Computed properties of WCo3Si5 (I-4m2)

This crystal was modelled from MoCo3Si5 (I-4m2; itself made from CoSi2 by substitution) by replacing Mo by W.

r2SCAN: meta-GGA DFT (our DFT code), gave the structure
HSE06: hybrid DFT (our DFT code), relaxed for itself
PBEsol: plane-wave DFT (our DFT code), relaxed for itself

Computing times, on virtual CPUs of a shared AMD EPYC server
Method | k-points | One run
r2SCAN (our DFT code) | 8×8×8 | 73 s on 1 CPU
PBEsol (our DFT code) | 8×8×8 | 69 s on 1 CPU
SCAN+rVV10 (VASP) | 8×8×8 | not given
r2SCAN+rVV10 (our DFT code) | 8×8×8 | 49 s on 1 CPU
HSE06 (our DFT code) | 8×8×8 | 76 s on 8 CPUs
One run is the wall time to compute the 9-atom cell from scratch, at fixed geometry with those k-points, plus any analysis of its bands, orbitals and charges, which differs between methods.

The properties listed below are for a state with no moment on Co. HSE06 tends to make a metal's bands too wide and its moments too large, so a GGA is often nearer to measurement. The density of states is a broadened average over interpolated bands, and can be 20% or more from the value at the Fermi level itself.

The crystal is tetragonal (I-4m2). Its primitive cell in extended XYZ format, in Å:
9
Lattice="0 -3.8052 0 -3.8052 0 0 1.9026 -1.9026 -8.1672" pbc="T T T"
Si 0 -1.903 -6.87
Si 0 -1.903 -4.084
Si 0 -1.903 -1.297
Si -1.903 -3.805 -6.826
Si -1.903 -3.805 -1.342
Co 0 -3.805 -2.719
Co -1.903 -1.903 -5.449
Co -1.903 -1.903 0
W -1.903 -3.805 -4.084

Property | Method and value
Formation energy (eV/atom) | r2SCAN gives −0.323, HSE06 gives −0.217, PBEsol gives −0.472
Volume per atom (Å³) | r2SCAN gives 13.14, HSE06 gives 13.01, PBEsol gives 13.09
Bulk modulus (GPa) | r2SCAN gives 207, PBEsol gives 206
Density of states at E_F (states/eV per atom) | r2SCAN gives 0.26, HSE06 gives 0.17, PBEsol gives 0.28
Shear modulus (GPa) | r2SCAN gives 94, PBEsol gives 89
Debye temperature from elasticity (K) | r2SCAN gives 516, PBEsol gives 503

It has no band gap in r2SCAN. It has none in HSE06 either. The tight-binding model GFN1-xTB disagrees on the shear modulus, giving 52 GPa.

At 0 K, PBEsol finds no imaginary vibration at the zone centre.